Relaxed structures: RuPd2NiGe2

In RuPd2NiGe2, every Ru atom was replaced by Ir or Pt. Each began in the structure of RuPd2NiGe2, and the atoms and the lattice relaxed within its symmetry.

RuPd2NiGe2 (P-4m2), relaxed in r2SCAN (our DFT code):
{"group": "P-4m2", "cell": {"a": 3.675, "c": 6.396}, "sites": [["Ge", "2g", 0, 0.5, 0.7539], ["Ni", "1b", 0.5, 0.5, 0], ["Pd", "2g", 0, 0.5, 0.3719], ["Ru", "1a", 0, 0, 0]]}

RuPd2NiGe2 (P-4m2), relaxed in GAM (VASP):
{"group": "P-4m2", "cell": {"a": 3.633, "c": 6.615}, "sites": [["Ge", "2g", 0, 0.5, 0.7479], ["Ni", "1b", 0.5, 0.5, 0], ["Pd", "2g", 0, 0.5, 0.3649], ["Ru", "1a", 0, 0, 0]]}

RuPd2NiGe2 (P-4m2), relaxed in vdW-DF-cx (SIESTA):
{"group": "P-4m2", "cell": {"a": 3.647, "c": 6.503}, "sites": [["Ge", "2g", 0, 0.5, 0.7484], ["Ni", "1b", 0.5, 0.5, 0], ["Pd", "2g", 0, 0.5, 0.3683], ["Ru", "1a", 0, 0, 0]]}

IrPd2NiGe2 (P-4m2), relaxed in r2SCAN (our DFT code):
{"group": "P-4m2", "cell": {"a": 3.701, "c": 6.362}, "sites": [["Ge", "2g", 0, 0.5, 0.7532], ["Ir", "1a", 0, 0, 0], ["Ni", "1b", 0.5, 0.5, 0], ["Pd", "2g", 0, 0.5, 0.3716]]}

IrPd2NiGe2 (P-4m2), relaxed in GAM (VASP):
{"group": "P-4m2", "cell": {"a": 3.678, "c": 6.524}, "sites": [["Ge", "2g", 0, 0.5, 0.749], ["Ir", "1a", 0, 0, 0], ["Ni", "1b", 0.5, 0.5, 0], ["Pd", "2g", 0, 0.5, 0.3636]]}

IrPd2NiGe2 (P-4m2), relaxed in vdW-DF-cx (SIESTA):
{"group": "P-4m2", "cell": {"a": 3.688, "c": 6.439}, "sites": [["Ge", "2g", 0, 0.5, 0.7484], ["Ir", "1a", 0, 0, 0], ["Ni", "1b", 0.5, 0.5, 0], ["Pd", "2g", 0, 0.5, 0.3674]]}

PtPd2NiGe2 (P-4m2), relaxed in GAM (VASP):
{"group": "P-4m2", "cell": {"a": 3.714, "c": 6.517}, "sites": [["Ge", "2g", 0, 0.5, 0.7422], ["Ni", "1b", 0.5, 0.5, 0], ["Pd", "2g", 0, 0.5, 0.3583], ["Pt", "1a", 0, 0, 0]]}

PtPd2NiGe2 (P-4m2), relaxed in vdW-DF-cx (SIESTA):
{"group": "P-4m2", "cell": {"a": 3.708, "c": 6.431}, "sites": [["Ge", "2g", 0, 0.5, 0.7419], ["Ni", "1b", 0.5, 0.5, 0], ["Pd", "2g", 0, 0.5, 0.3607], ["Pt", "1a", 0, 0, 0]]}
